Trigonal Cs3TaSeTe3 from first principles

This crystal was modelled from K3TaSeTe3 (R3m) by replacing K by Cs.

Structure relaxed by PBEsol in the program GPAW. Also run on that structure: the hybrid HSE06 (VASP). Relaxed separately: the machine-learned potential PET-OMat-S.

Computing times, on virtual CPUs of a shared Intel Xeon server
Method | k-points | One run
PBEsol (GPAW) | 5×5×5 | 4.9 min on 4 CPUs
r2SCAN (VASP) | 5×5×5 | not given
MVS (VASP) | 5×5×5 | not given
revM11 (VASP) | 3×3×3 | not given
HSE06 (VASP) | 3×3×3 | not given
PET-OMat-S | n/a | under 1 s on 1 CPU
One run is the wall time to compute the 8-atom cell from scratch, at fixed geometry with those k-points, plus any analysis of its bands, orbitals and charges, which differs between methods.

Spin-orbit coupling is left out of the properties listed below, though the crystal holds Te.

The crystal is trigonal (R3m). Its primitive cell in JSON:
{"lattice_angstrom": [[6.4418, 3.7192, 2.4964], [-6.4418, 3.7192, 2.4964], [0.0, -7.4384, 2.4964]], "species": ["Cs", "Cs", "Cs", "Se", "Te", "Te", "Te", "Ta"], "fractional": [[0.8476, 0.3064, 0.8476], [0.3064, 0.8476, 0.8476], [0.8476, 0.8476, 0.3064], [0.0664, 0.0664, 0.0664], [0.3773, 0.7128, 0.3773], [0.7128, 0.3773, 0.3773], [0.3773, 0.3773, 0.7128], [0.3818, 0.3818, 0.3818]]}

Property | PBEsol | HSE06 | PET-OMat-S
Band gap (eV) | 1.64 | 2.37 | n/a
Formation energy (eV/atom) | −0.855 | n/a | −0.929
Volume per atom (Å³) | 44.86 | n/a | 49.28
Highest TO phonon at Γ (cm⁻¹) | 282 | n/a | 274

In PBEsol the gap is direct; the valence edge is mainly Te p; the conduction edge is mainly Ta d. revM11 typically makes a semiconductor's gap 4.3 eV too wide. The hybrid revM11 in the program VASP disagrees on the band gap, giving 6.57 eV.

At 0 K, PBEsol finds almost no stiffness against one strain.